Relaxed structures: IrCoNiAl3

Films of IrCoNiAl3 with (010) faces were cut to different thicknesses. Each has the bulk's composition, and bare surfaces. Indices refer to the conventional cell of the ordered crystal (Amm2). The in-plane lattice was held at the bulk's, and all atoms relaxed.

The (010) surface of IrCoNiAl3 (Amm2), 4.1 Å film, spin-polarized, relaxed in r2SCAN:
12
Lattice="12.3349 0 0 0 2.9234 0 0 0 15.0611" pbc="T T F"
Co 2.057 0 6.466
Ir 10.253 0 6.484
Al 0.008 1.462 6.46
Al 4.15 1.462 6.547
Al 8.173 1.462 6.492
Ni 6.196 0 6.61
Ni 0.028 0 8.451
Al 10.318 1.462 8.514
Ir 4.086 0 8.577
Co 8.224 0 8.595
Al 2.006 1.462 8.57
Al 6.175 1.462 8.601

The (010) surface of IrCoNiAl3 (Amm2), 4.1 Å film, spin-polarized, relaxed in PBEsol:
12
Lattice="12.3107 0 0 0 2.8934 0 0 0 15.0611" pbc="T T F"
Al 0.079 1.447 6.344
Al 8.163 1.447 6.438
Ir 10.277 0 6.514
Al 4.069 1.447 6.486
Co 2.035 0 6.647
Ni 6.155 0 6.668
Ni -0.001 0 8.393
Co 8.19 0 8.414
Ir 4.122 0 8.548
Al 2.008 1.447 8.624
Al 10.224 1.447 8.575
Al 6.234 1.447 8.718

The (010) surface of IrCoNiAl3 (Amm2), 6.2 Å film, spin-polarized, relaxed in r2SCAN:
18
Lattice="12.3349 0 0 0 2.9234 0 0 0 17.1223" pbc="T T F"
Al 0.027 1.462 6.447
Al 4.123 1.462 6.442
Al 8.189 1.462 6.45
Co 2.041 0 6.549
Ni 6.173 0 6.625
Ir 10.289 0 6.577
Ni 0.047 0 8.561
Ir 4.109 0 8.561
Co 8.182 0 8.561
Al 2.015 1.462 8.561
Al 6.221 1.462 8.561
Al 10.255 1.462 8.561
Ni 6.173 0 10.497
Ir 10.289 0 10.545
Co 2.041 0 10.573
Al 0.027 1.462 10.676
Al 4.123 1.462 10.68
Al 8.189 1.462 10.672

The (010) surface of IrCoNiAl3 (Amm2), 6.2 Å film, spin-polarized, relaxed in PBEsol:
18
Lattice="12.3107 0 0 0 2.8934 0 0 0 17.1223" pbc="T T F"
Al 0.076 1.447 6.373
Al 4.056 1.447 6.404
Al 8.176 1.447 6.459
Co 2.037 0 6.646
Ni 6.147 0 6.634
Ir 10.287 0 6.572
Ni 0.022 0 8.561
Ir 4.126 0 8.561
Co 8.168 0 8.561
Al 2.005 1.447 8.561
Al 6.226 1.447 8.561
Al 10.229 1.447 8.561
Co 2.037 0 10.476
Ni 6.147 0 10.488
Ir 10.287 0 10.551
Al 0.076 1.447 10.749
Al 4.056 1.447 10.718
Al 8.176 1.447 10.663

The (010) surface of IrCoNiAl3 (Amm2), 8.2 Å film, spin-polarized, relaxed in r2SCAN:
24
Lattice="12.3349 0 0 0 2.9234 0 0 0 19.1834" pbc="T T F"
Al 0.042 1.462 6.431
Al 8.181 1.462 6.437
Ir 10.287 0 6.538
Al 4.111 1.462 6.453
Co 2.047 0 6.596
Ni 6.166 0 6.645
Al 10.247 1.462 8.509
Ni 0.029 0 8.586
Ir 4.128 0 8.62
Co 8.188 0 8.581
Al 2.021 1.462 8.564
Al 6.227 1.462 8.571
Co 2.02 0 10.603
Ni 6.197 0 10.598
Ir 10.296 0 10.563
Al 0.06 1.462 10.612
Al 8.188 1.462 10.62
Al 4.08 1.462 10.674
Ni 12.333 0 12.538
Ir 4.119 0 12.646
Co 8.215 0 12.588
Al 2.014 1.462 12.747
Al 10.279 1.462 12.731
Al 6.21 1.462 12.753

The (010) surface of IrCoNiAl3 (Amm2), 8.2 Å film, spin-polarized, relaxed in PBEsol:
24
Lattice="12.3107 0 0 0 2.8934 0 0 0 19.1834" pbc="T T F"
Al 0.083 1.447 6.344
Al 4.053 1.447 6.417
Al 8.165 1.447 6.434
Ir 10.284 0 6.528
Ni 6.139 0 6.648
Co 2.036 0 6.69
Al 10.225 1.447 8.505
Ni 0.016 0 8.571
Ir 4.133 0 8.618
Co 8.176 0 8.582
Al 2.015 1.447 8.596
Al 6.228 1.447 8.574
Co 2.021 0 10.602
Ni 6.171 0 10.613
Ir 10.288 0 10.565
Al 0.072 1.447 10.61
Al 8.17 1.447 10.587
Al 4.07 1.447 10.679
Co 8.192 0 12.493
Ni 12.295 0 12.536
Ir 4.129 0 12.655
Al 2.01 1.447 12.75
Al 6.239 1.447 12.84
Al 10.208 1.447 12.767
